Relaxed structures: ScAuSn

The amount of Y in ScAuSn was varied, by putting it in place of one Sc atom in cells of 48, 24 and 12 atoms. In each cell the atoms and the lattice relaxed.

ScAuSn (F-43m), relaxed in r2SCAN+rVV10 (VASP):
{"group": "F-43m", "cell": {"a": 6.446}, "sites": [["Au", "4d", 0.25, 0.25, 0.75], ["Sc", "4b", 0, 0, 0.5], ["Sn", "4a", 0, 0, 0]]}

Y substituting for Sc in ScAuSn (F-43m), 6.25% Y, relaxed in r2SCAN (our DFT code):
{"group": "I-43m", "cell": {"a": 12.96}, "sites": [["Au", "8c", 0.1283, 0.1283, 0.1283], ["Au", "24g", 0.1246, 0.375, 0.375], ["Sc", "6b", 0, 0, 0.5], ["Sc", "24g", 0.0002, 0.2503, 0.2503], ["Sn", "8c", 0.2483, 0.2483, 0.7517], ["Sn", "12d", 0, 0.25, 0.5], ["Sn", "12e", 0, 0, 0.2522], ["Y", "2a", 0, 0, 0]]}

Y substituting for Sc in ScAuSn (F-43m), 6.25% Y, relaxed in PBE (our DFT code):
{"group": "I-43m", "cell": {"a": 13.055}, "sites": [["Au", "8c", 0.1282, 0.1282, 0.1282], ["Au", "24g", 0.1246, 0.3751, 0.3751], ["Sc", "6b", 0, 0, 0.5], ["Sc", "24g", 0.0002, 0.2503, 0.2503], ["Sn", "8c", 0.2483, 0.2483, 0.7517], ["Sn", "12d", 0, 0.25, 0.5], ["Sn", "12e", 0, 0, 0.252], ["Y", "2a", 0, 0, 0]]}

Y substituting for Sc in ScAuSn (F-43m), 12.5% Y, relaxed in r2SCAN (our DFT code):
{"group": "F-43m", "cell": {"a": 12.99}, "sites": [["Au", "16e", 0.1224, 0.1224, 0.8776], ["Au", "16e", 0.1248, 0.1248, 0.3752], ["Sc", "4c", 0.25, 0.25, 0.25], ["Sc", "24f", 0, 0, 0.25], ["Sn", "4a", 0, 0, 0], ["Sn", "4b", 0, 0, 0.5], ["Sn", "24g", 0.002, 0.25, 0.25], ["Y", "4d", 0.25, 0.25, 0.75]]}

Y substituting for Sc in ScAuSn (F-43m), 12.5% Y, relaxed in PBE (our DFT code):
{"group": "F-43m", "cell": {"a": 13.084}, "sites": [["Au", "16e", 0.1225, 0.1225, 0.8775], ["Au", "16e", 0.1248, 0.1248, 0.3752], ["Sc", "4c", 0.25, 0.25, 0.25], ["Sc", "24f", 0, 0, 0.25], ["Sn", "4a", 0, 0, 0], ["Sn", "4b", 0, 0, 0.5], ["Sn", "24g", 0.0019, 0.25, 0.25], ["Y", "4d", 0.25, 0.25, 0.75]]}

Y substituting for Sc in ScAuSn (F-43m), 25% Y, relaxed in r2SCAN (our DFT code):
{"group": "P-43m", "cell": {"a": 6.526}, "sites": [["Au", "4e", 0.2446, 0.2446, 0.7554], ["Sc", "3d", 0, 0, 0.5], ["Sn", "1a", 0, 0, 0], ["Sn", "3c", 0, 0.5, 0.5], ["Y", "1b", 0.5, 0.5, 0.5]]}

Y substituting for Sc in ScAuSn (F-43m), 25% Y, relaxed in PBE (our DFT code):
{"group": "P-43m", "cell": {"a": 6.572}, "sites": [["Au", "4e", 0.2448, 0.2448, 0.7552], ["Sc", "3d", 0, 0, 0.5], ["Sn", "1a", 0, 0, 0], ["Sn", "3c", 0, 0.5, 0.5], ["Y", "1b", 0.5, 0.5, 0.5]]}

Y substituting for Sc in ScAuSn (F-43m), 25% Y, relaxed in PBEsol (VASP):
{"group": "P-43m", "cell": {"a": 6.477}, "sites": [["Au", "4e", 0.245, 0.245, 0.755], ["Sc", "3d", 0, 0, 0.5], ["Sn", "1a", 0, 0, 0], ["Sn", "3c", 0, 0.5, 0.5], ["Y", "1b", 0.5, 0.5, 0.5]]}

Y substituting for Sc in ScAuSn (F-43m), 25% Y, relaxed in r2SCAN+rVV10 (VASP):
{"group": "P-43m", "cell": {"a": 6.506}, "sites": [["Au", "4e", 0.2447, 0.2447, 0.7553], ["Sc", "3d", 0, 0, 0.5], ["Sn", "1a", 0, 0, 0], ["Sn", "3c", 0, 0.5, 0.5], ["Y", "1b", 0.5, 0.5, 0.5]]}
